Crystal record: Ta2TiSi3C6 (P3m1)

The starting structure is that of SiC (P6_3mc), with 1/6 of the Si replaced by Ti and 1/3 of the Si replaced by Ta in one ordered arrangement.

Our DFT code relaxed the cell in r2SCAN, with our DFT code's soft PAW datasets, plane waves to 500 eV, Gaussian smearing of 0.1 eV. A copy was also relaxed with the hybrid HSE06 (our DFT code) and PBEsol (our DFT code).

Computing times, on virtual CPUs of a shared AMD EPYC server
Method | k-points | One run
r2SCAN (our DFT code) | 12×12×2 | 48 s on 1 CPU
r2SCAN (VASP) | 12×12×2 | not given
PBEsol (our DFT code) | 12×12×2 | 35 s on 1 CPU
LAK (VASP) | 12×12×2 | not given
HLE17 (VASP) | 12×12×2 | not given
HSE06 (our DFT code) | 11×11×2 | 69 s on 4 CPUs
HSEsol (our DFT code) | 11×11×2 | 78 s on 4 CPUs
PBEsol+DMFT (w2dynamics) | 12×12×2 | not given
One run is the wall time to compute the 12-atom cell from scratch, at fixed geometry with those k-points, plus any analysis of its bands, orbitals and charges, which differs between methods. DMFT's k-points and times are for primitive cells, which can have fewer atoms, and one run covers its bands and all the iterations of its loop.

The formation energy's elemental references include diamond-cubic C. HSE06 tends to make a metal's bands too wide and its moments too large, so a GGA is often nearer to measurement. The density of states is a broadened average over interpolated bands, and can be 20% or more from the value at the Fermi level itself. The k-mesh alone can make changes of about 3% in the density of states, so its trend here is hardly resolved. A review of the runs doubts the density of states, as the average over energy may be far from the value at the Fermi level itself, and can even change the other way.

data_Ta2TiSi3C6
_symmetry_space_group_name_H-M 'P3m1'
_symmetry_Int_Tables_number 156
_cell_length_a 3.209
_cell_length_b 3.209
_cell_length_c 16.23
_cell_angle_alpha 90
_cell_angle_beta 90
_cell_angle_gamma 120
loop_
_atom_site_label
_atom_site_fract_x
_atom_site_fract_y
_atom_site_fract_z
C1 0.3333 0.6667 0.8841
C2 0.3333 0.6667 0.3758
C3 0.6667 0.3333 0.7033
C4 0 0 0.223
C5 0 0 0.5283
C6 0.6667 0.3333 0.0347
Si1 0 0 0.3416
Si2 0.3333 0.6667 0.4958
Si3 0.3333 0.6667 0.0023
Ti1 0 0 0.659
Ta1 0.6667 0.3333 0.8294
Ta2 0.6667 0.3333 0.1691

Method | Formation energy (eV/atom) | Volume per atom (Å³) | Bulk modulus (GPa) | Density of states within 0.4 eV of E_F (states/eV per atom)
r2SCAN | −0.132 | 12.06 | n/a | 0.29
HSE06 | −0.062 | 12.00 | n/a | 0.25
PBEsol | −0.012 | 11.94 | 205 | 0.31

It has no band gap in r2SCAN. It has none in HSE06 or HSEsol either. Dynamical mean-field theory (PBEsol+DMFT in w2dynamics; U = 3.7 eV and J = 0.57 eV on Ti d) describes the paramagnet at 600 K. Such results depend on U and J. The paramagnet is a Fermi liquid. It has a mass enhancement of 1.0 and no large unscreened d moment.

At 0 K, PBEsol finds no imaginary vibration at the zone centre.